Relaxed structures: Fe4CoPt3

Biaxial strain was applied to Fe4CoPt3 in the (001) plane. Positive strain is tensile. The atoms and the rest of the lattice relaxed, so that the only stress is the imposed one.

Fe4CoPt3 (I4/mmm), spin-polarized, relaxed in PBE (VASP):
{"group": "I4/mmm", "cell": {"a": 3.811, "c": 14.735}, "sites": [["Co", "2a", 0, 0, 0], ["Fe", "8g", 0, 0.5, 0.1207], ["Pt", "2b", 0, 0, 0.5], ["Pt", "4e", 0, 0, 0.25]]}

Fe4CoPt3 (I4/mmm), -1.2% biaxial strain in the (001) plane, spin-polarized, relaxed in PBE (VASP):
{"group": "I4/mmm", "cell": {"a": 3.765, "c": 14.938}, "sites": [["Co", "2a", 0, 0, 0], ["Fe", "8g", 0, 0.5, 0.121], ["Pt", "2b", 0, 0, 0.5], ["Pt", "4e", 0, 0, 0.2502]]}

Fe4CoPt3 (I4/mmm), +1.2% biaxial strain in the (001) plane, spin-polarized, relaxed in PBE (VASP):
{"group": "I4/mmm", "cell": {"a": 3.857, "c": 14.526}, "sites": [["Co", "2a", 0, 0, 0], ["Fe", "8g", 0, 0.5, 0.1204], ["Pt", "2b", 0, 0, 0.5], ["Pt", "4e", 0, 0, 0.2499]]}

Fe4CoPt3 (I4/mmm), +2.4% biaxial strain in the (001) plane, spin-polarized, relaxed in PBE (VASP):
{"group": "I4/mmm", "cell": {"a": 3.902, "c": 14.309}, "sites": [["Co", "2a", 0, 0, 0], ["Fe", "8g", 0, 0.5, 0.1202], ["Pt", "2b", 0, 0, 0.5], ["Pt", "4e", 0, 0, 0.2497]]}

Fe4CoPt3 (I4/mmm), +2.4% biaxial strain in the (001) plane, other dimensions held, spin-polarized, relaxed in PBE (VASP):
{"group": "I4/mmm", "cell": {"a": 3.902, "c": 14.733}, "sites": [["Co", "2a", 0, 0, 0], ["Fe", "8g", 0, 0.5, 0.1206], ["Pt", "2b", 0, 0, 0.5], ["Pt", "4e", 0, 0, 0.25]]}
